Relaxed structures: Hf2ZrTi2N5

Biaxial strain was applied to Hf2ZrTi2N5 in the (001) plane. Positive strain is tensile. Indices refer to the conventional cell of the ordered crystal (Imm2). The atoms and the rest of the lattice relaxed, so that the only stress is the imposed one.

Hf2ZrTi2N5 (Imm2), +1% biaxial strain in the (001) plane, relaxed in PBEsol (VASP):
{"group": "Imm2", "cell": {"a": 3.141, "b": 4.46, "c": 15.458}, "sites": [["Hf", "2a", 0, 0, 0.4054], ["Hf", "2a", 0, 0, 0.7996], ["N", "2b", 0, 0.5, 0.0039], ["N", "2b", 0, 0.5, 0.1972], ["N", "2b", 0, 0.5, 0.4025], ["N", "2b", 0, 0.5, 0.5934], ["N", "2b", 0, 0.5, 0.8026], ["Ti", "2a", 0, 0, 0.0026], ["Ti", "2a", 0, 0, 0.598], ["Zr", "2a", 0, 0, 0.1948]]}

Hf2ZrTi2N5 (Imm2), +2% biaxial strain in the (001) plane, relaxed in PBEsol (VASP):
{"group": "Imm2", "cell": {"a": 3.172, "b": 4.504, "c": 15.355}, "sites": [["Hf", "2a", 0, 0, 0.4054], ["Hf", "2a", 0, 0, 0.7996], ["N", "2b", 0, 0.5, 0.0038], ["N", "2b", 0, 0.5, 0.1974], ["N", "2b", 0, 0.5, 0.4023], ["N", "2b", 0, 0.5, 0.5936], ["N", "2b", 0, 0.5, 0.8025], ["Ti", "2a", 0, 0, 0.0026], ["Ti", "2a", 0, 0, 0.5982], ["Zr", "2a", 0, 0, 0.1947]]}

Hf2ZrTi2N5 (Imm2), +3% biaxial strain in the (001) plane, relaxed in PBEsol (VASP):
{"group": "Imm2", "cell": {"a": 3.203, "b": 4.548, "c": 15.257}, "sites": [["Hf", "2a", 0, 0, 0.4055], ["Hf", "2a", 0, 0, 0.7996], ["N", "2b", 0, 0.5, 0.0037], ["N", "2b", 0, 0.5, 0.1976], ["N", "2b", 0, 0.5, 0.4021], ["N", "2b", 0, 0.5, 0.5937], ["N", "2b", 0, 0.5, 0.8025], ["Ti", "2a", 0, 0, 0.0025], ["Ti", "2a", 0, 0, 0.5983], ["Zr", "2a", 0, 0, 0.1946]]}

Hf2ZrTi2N5 (Imm2), +3% biaxial strain in the (001) plane, other dimensions held, relaxed in PBEsol (VASP):
{"group": "Imm2", "cell": {"a": 3.203, "b": 4.548, "c": 15.563}, "sites": [["Hf", "2a", 0, 0, 0.4055], ["Hf", "2a", 0, 0, 0.7995], ["N", "2b", 0, 0.5, 0.0032], ["N", "2b", 0, 0.5, 0.198], ["N", "2b", 0, 0.5, 0.4018], ["N", "2b", 0, 0.5, 0.5939], ["N", "2b", 0, 0.5, 0.8027], ["Ti", "2a", 0, 0, 0.0031], ["Ti", "2a", 0, 0, 0.5979], ["Zr", "2a", 0, 0, 0.1945]]}
